Tetragonal Pt4Pd4Bi from first principles

The starting structure is a calculated one from the Alexandria database (agm006050849).

r2SCAN: meta-GGA DFT (our DFT code), gave the structure
HSE06: hybrid DFT (our DFT code), at the r2SCAN geometry
PBEsol: plane-wave DFT (our DFT code), relaxed for itself
PET-MAD-S 1.6: machine-learned potential, relaxed for itself

Computing times, on virtual CPUs of a shared Intel Xeon server
Method | k-points | One run
r2SCAN (our DFT code) | 8×8×8 | 1.8 min on 1 CPU
r2SCAN (VASP) | 8×8×8 | not given
PBEsol (our DFT code) | 8×8×8 | 83 s on 1 CPU
r2SCAN+SOC (our DFT code) | 8×8×8 | 2.6 min on 2 CPUs
MS-PBEl (VASP) | 8×8×8 | not given
HSE06 (our DFT code) | 8×8×8 | 70 s on 16 CPUs
HISS (our DFT code) | 8×8×8 | 78 s on 16 CPUs
PET-MAD-S 1.6 | n/a | under 1 s on 1 CPU
One run is the wall time to compute the 9-atom cell from scratch, at fixed geometry with those k-points, plus any analysis of its bands, orbitals and charges, which differs between methods.

HSE06 tends to make a metal's bands too wide and its moments too large, so a GGA is often nearer to measurement. The density of states is a broadened average over interpolated bands, and can be 20% or more from the value at the Fermi level itself.

data_Pt4Pd4Bi
_symmetry_space_group_name_H-M 'I4/mmm'
_symmetry_Int_Tables_number 139
_cell_length_a 8.519
_cell_length_b 8.519
_cell_length_c 3.966
_cell_angle_alpha 90
_cell_angle_beta 90
_cell_angle_gamma 90
loop_
_atom_site_label
_atom_site_fract_x
_atom_site_fract_y
_atom_site_fract_z
Pd1 0.3306 0.3306 0
Pt1 0 0.3378 0
Bi1 0 0 0

Property | Method and value
Formation energy (eV/atom) | r2SCAN gives −0.106, PBEsol gives −0.105, PET-MAD-S 1.6 gives −0.127
Volume per atom (Å³) | r2SCAN gives 15.99, PBEsol gives 15.66, PET-MAD-S 1.6 gives 16.08
Bulk modulus (GPa) | PBEsol gives 210, PET-MAD-S 1.6 gives 173
Density of states at E_F (states/eV per atom) | r2SCAN gives 0.94, HSE06 gives 0.67, PBEsol gives 1.02
Shear modulus (GPa) | PBEsol gives 53, PET-MAD-S 1.6 gives 41
Debye temperature from elasticity (K) | PBEsol gives 239, PET-MAD-S 1.6 gives 212
Highest phonon at Γ (cm⁻¹) | PBEsol gives 186, PET-MAD-S 1.6 gives 174

It has no band gap in r2SCAN, and the states at the Fermi level are mainly Pt d and Pd d. It has none in HSE06 or HISS either.

At 0 K, PBEsol finds no imaginary vibration at the zone centre.